Sr2Pd3Au3Ga2 (C2/m)

Sr2Pd3Au3Ga2 was built from SrAu3Ge (P4/nmm) by replacing Ge by Ga, then replacing 50% of the Au by Pd in an ordered pattern.

Method
Structure relaxed by r2SCAN in the program VASP. Also run on that structure: the hybrid HSE06 (our DFT code). Relaxed separately: PBEsol (VASP) and the machine-learned potential MACE-MPA-0.

Computing times, on virtual CPUs of a shared AMD EPYC server
Method | k-points | One run
r2SCAN (VASP) | 6×6×6 | not given
PBEsol (VASP) | 6×6×6 | not given
v2-sregTM (VASP) | 6×6×6 | not given
SCAN (VASP) | 6×6×6 | not given
HSE06 (our DFT code) | 6×6×6 | 87 s on 8 CPUs
MACE-MPA-0 | n/a | under 1 s on 1 CPU
One run is the wall time to compute the 10-atom cell from scratch, at fixed geometry with those k-points, plus any analysis of its bands, orbitals and charges, which differs between methods.

Optical values are for the mean permittivity over polarisations, from direct transitions, broadened by 0.1 eV or more, and lack excitons, local fields and phonons. They have a k-mesh of their own (8×8×8), which can leave them a few per cent off. Free electrons have Gaussian fillings of 0.2 eV here, and an assumed damping of 0.1 eV. In tests on known metals, the reflectance of orange or red light was typically 5 points off, but up to 30 in coloured ones such as copper and gold. In tests on known crystals, the index and extinction at 193 nm were typically 0.1 off, and at times 0.6. HSE06 tends to make a metal's bands too wide and its moments too large, so a GGA is often nearer to measurement. The density of states is a broadened average over interpolated bands, and can be 20% or more from the value at the Fermi level itself.

Structure
The crystal is monoclinic (C2/m). Its primitive cell in extended XYZ format, in Å:
10
Lattice="6.0282 0.0643 0.0122 0.0643 6.0282 0.0122 0.0107 0.0107 5.6807" pbc="T T T"
Ga 3.046 6.028 4.21
Ga 0.075 3.057 1.495
Sr 6.019 0.074 0.012
Sr 3.056 3.037 0.012
Au 3.054 6.036 1.028
Au 0.067 3.049 4.677
Au 4.543 1.561 2.853
Pd 1.561 4.543 2.853
Pd 4.575 4.575 2.859
Pd 1.528 1.528 2.846

Stability
At 0 K, MACE-MPA-0 finds it unstable, with imaginary vibration in a supercell of 80 atoms (down to 28i cm⁻¹).

Properties
Property | Method and value
Formation energy (eV/atom) | r2SCAN gives −0.652, PBEsol gives −0.588, MACE-MPA-0 gives −0.603
Volume per atom (Å³) | r2SCAN gives 20.64, PBEsol gives 20.01, MACE-MPA-0 gives 21.59
Reflectance at 589 nm (%) | r2SCAN gives 63.4, PBEsol gives 63.2
Refractive index at 589 nm | r2SCAN gives 1.93, PBEsol gives 1.90
Extinction coefficient at 193 nm | r2SCAN gives 1.24, PBEsol gives 1.27
Bulk modulus (GPa) | MACE-MPA-0 gives 68
Density of states within 0.4 eV of E_F (states/eV per atom) | r2SCAN gives 0.38, HSE06 gives 0.33, PBEsol gives 0.38

It has no band gap in r2SCAN. It has none in HSE06 either.